Crystal record: Sn4SeS3Te4 (Cm)

This crystal was modelled from TiSTe (P2/m) by replacing Ti by Sn, then relaxing it anew from a structure of space group P21/m, then replacing 25% of the S by Se in an ordered pattern.

Method
Our DFT code relaxed the cell in r2SCAN+rVV10, with our DFT code's soft PAW datasets, plane waves to 500 eV, Gaussian smearing of 0.1 eV. That geometry also served for the hybrid HSE06 (our DFT code) and the hybrid HSEsol (our DFT code). A copy was also relaxed with rVV10 (our DFT code).

Computing times, on virtual CPUs of a shared AMD EPYC server
Method | k-points | One run
r2SCAN+rVV10 (our DFT code) | 5×5×5 | 2 min on 2 CPUs
r2SCAN+rVV10 (VASP) | 5×5×5 | not given
rVV10 (our DFT code) | 5×5×5 | 2.6 min on 1 CPU
r2SCAN (our DFT code) | 5×5×5 | 6 min on 2 CPUs
HSE06 (our DFT code) | 5×5×5 | 5.7 min on 8 CPUs
HSEsol (our DFT code) | 5×5×5 | 5.7 min on 8 CPUs
One run is the wall time to compute the 12-atom cell from scratch, at fixed geometry with those k-points, plus any analysis of its bands, orbitals and charges, which differs between methods.

The formation energy's elemental references include the S8 molecule. HSE06 tends to make a metal's bands too wide and its moments too large, so a GGA is often nearer to measurement. HSEsol tends to make a metal's bands too wide and its moments too large, so a GGA is often nearer to measurement. HSEsol is HSE06's screened hybrid on PBEsol in place of PBE. The density of states is a broadened average over interpolated bands, and can be 20% or more from the value at the Fermi level itself.

Structure
The crystal is monoclinic (Cm). Its primitive cell in extended XYZ format, in Å:
12
Lattice="0.5374 4.0357 6.2383 0.5374 -4.0357 6.2383 6.8979 -4.0357 1.0402" pbc="T T T"
Se 7.021 -5.045 5.646
S 7.009 -1.009 5.814
S 0.957 -3.024 7.724
S 0.957 1.006 7.725
Sn 2.088 -1.009 6.503
Sn 2.073 3.027 6.498
Sn 5.893 -7.083 7.047
Sn 5.893 -3.006 7.047
Te 4.309 -1.009 8.819
Te 3.783 -1.009 2.585
Te 4.195 -3.033 10.965
Te 3.658 -3.021 4.727

Properties
Formation energy (eV/atom): r2SCAN+rVV10 gives −0.297, rVV10 gives −0.269
Volume per atom (Å³): r2SCAN+rVV10 gives 28.57, rVV10 gives 30.83
Density of states within 0.4 eV of E_F (states/eV per atom): r2SCAN+rVV10 gives 0.24, HSE06 gives 0.18, rVV10 gives 0.31, HSEsol gives 0.18

It has no band gap in r2SCAN+rVV10. It has none in HSE06 or HSEsol either.